Relaxed structures: WGeSi

The outermost plane of Ge on both faces of a (100) film of WGeSi was replaced by C, Pd or Ta. The film has 15 atoms in its cell. They relaxed, at the in-plane lattice that an earlier step gave it.

A (100) film of WGeSi, about 8 Å thick, with Pd for the outermost Ge, relaxed in PBEsol (GPAW):
15
Lattice="3.2573 0 0 0 8.0128 0 0 0 19.6864" pbc="T T F"
Pd 1.629 6.689 6.494
Si 1.629 1.324 6.648
W 1.629 4 6.813
Si 0 5.405 8.111
Ge 0 2.63 8.225
W 0 0.018 8.277
Si 1.629 1.3 9.843
W 1.629 4.008 9.843
Ge 1.629 6.644 9.843
W 0 0.018 11.41
Ge 0 2.63 11.462
Si 0 5.405 11.576
W 1.629 4 12.873
Si 1.629 1.324 13.038
Pd 1.629 6.689 13.192
